Relaxed structures: HgZn3S4

Shear strain was applied to HgZn3S4 between [1-100] and [11-20]. The strain is the decrease of the right angle between them, in hundredths of a radian. Indices refer to the conventional cell of the ordered crystal (P3m1). Only the atoms relaxed in the strained cells.

HgZn3S4 (P3m1), +1.12% shear strain between [1-100] and [11-20], relaxed in r2SCAN (VASP):
16
Lattice="3.3714 1.959 0 -3.3497 1.9214 0 0 0 25.8177" pbc="T T T"
Zn 0.008 0.014 0.216
S -1.103 1.956 0.965
Zn -1.109 1.935 3.296
S 0.022 3.875 4.056
Zn 0.021 3.874 6.382
S 1.13 1.932 7.137
Zn 1.133 1.953 9.471
S 0.001 0.014 10.22
Hg -0.002 0.003 12.736
S -1.111 1.953 13.9
Zn -1.112 1.934 16.218
S 0.019 3.872 16.967
Zn 0.018 3.871 19.296
S 1.128 1.928 20.04
Hg 1.132 1.929 22.557
S -3.349 1.921 23.721

HgZn3S4 (P3m1), +1.12% shear strain between [1-100] and [11-20], relaxed in PBEsol (VASP):
16
Lattice="3.3543 1.9491 0 -3.3327 1.9117 0 0 0 25.6149" pbc="T T T"
Zn -0.001 0.008 0.211
S -1.104 1.941 0.949
Zn -1.103 1.933 3.271
S -3.332 1.911 4.02
Zn 0.022 3.856 6.336
S 1.126 1.922 7.081
Zn 1.125 1.933 9.405
S 0 0.005 10.146
Hg 0 0.001 12.643
S -1.104 1.942 13.784
Zn -1.103 1.931 16.093
S 0.022 3.859 16.831
Zn 0.022 3.855 19.149
S 1.126 1.921 19.885
Hg 1.125 1.92 22.383
S 3.354 1.949 23.523

HgZn3S4 (P3m1), +2.25% shear strain between [1-100] and [11-20], relaxed in r2SCAN (VASP):
16
Lattice="3.3823 1.978 0 -3.3387 1.9024 0 0 0 25.8177" pbc="T T T"
Zn -0.008 0.016 0.217
S -1.105 1.962 0.964
Zn -1.093 1.936 3.294
S 0.048 3.873 4.054
Zn 0.051 3.872 6.379
S 1.149 1.927 7.135
Zn 1.144 1.962 9.468
S 0.001 0.026 10.219
Hg -0.005 0.006 12.736
S -1.103 1.968 13.902
Zn -1.098 1.935 16.22
S 0.044 3.872 16.97
Zn 0.046 3.864 19.298
S 1.144 1.918 20.041
Hg 1.138 1.912 22.559
S 0.039 3.875 23.722

HgZn3S4 (P3m1), +2.25% shear strain between [1-100] and [11-20], relaxed in PBEsol (VASP):
16
Lattice="3.3653 1.968 0 -3.3218 1.8928 0 0 0 25.6149" pbc="T T T"
Zn -0.001 0.018 0.211
S -1.094 1.955 0.949
Zn -1.091 1.937 3.271
S -3.32 1.893 4.02
Zn 0.044 3.849 6.335
S 1.137 1.913 7.08
Zn 1.134 1.935 9.404
S -0.002 0.01 10.146
Hg -0.002 0.003 12.643
S -1.095 1.954 13.784
Zn -1.09 1.934 16.093
S 0.046 3.858 16.831
Zn 0.045 3.847 19.149
S 1.138 1.91 19.885
Hg 1.135 1.905 22.383
S 0.042 3.857 23.523

HgZn3S4 (P3m1), +3.38% shear strain between [1-100] and [11-20], relaxed in r2SCAN (VASP):
16
Lattice="3.3933 1.997 0 -3.3277 1.8834 0 0 0 25.8177" pbc="T T T"
Zn -0.006 0.022 0.216
S -1.093 1.972 0.964
Zn -1.096 1.951 3.295
S 3.387 2 4.054
Zn 0.071 3.864 6.38
S 1.158 1.916 7.135
Zn 1.155 1.956 9.468
S 0.002 0.022 10.219
Hg 0.003 0.003 12.737
S -1.086 1.976 13.901
Zn -1.094 1.949 16.221
S 3.388 1.997 16.969
Zn 0.07 3.86 19.298
S 1.157 1.911 20.041
Hg 1.16 1.89 22.559
S 0.07 3.866 23.721

HgZn3S4 (P3m1), +3.38% shear strain between [1-100] and [11-20], relaxed in PBEsol (VASP):
16
Lattice="3.3762 1.9869 0 -3.3109 1.8739 0 0 0 25.6149" pbc="T T T"
Zn -0.002 0.028 0.211
S -1.084 1.968 0.949
Zn -1.079 1.939 3.271
S -3.308 1.874 4.02
Zn 0.066 3.843 6.335
S 1.148 1.903 7.08
Zn 1.143 1.937 9.404
S -0.004 0.015 10.146
Hg -0.003 0.005 12.643
S -1.086 1.965 13.783
Zn -1.077 1.937 16.092
S 0.069 3.858 16.831
Zn 0.068 3.84 19.149
S 1.15 1.9 19.885
Hg 1.146 1.893 22.384
S 0.064 3.856 23.523
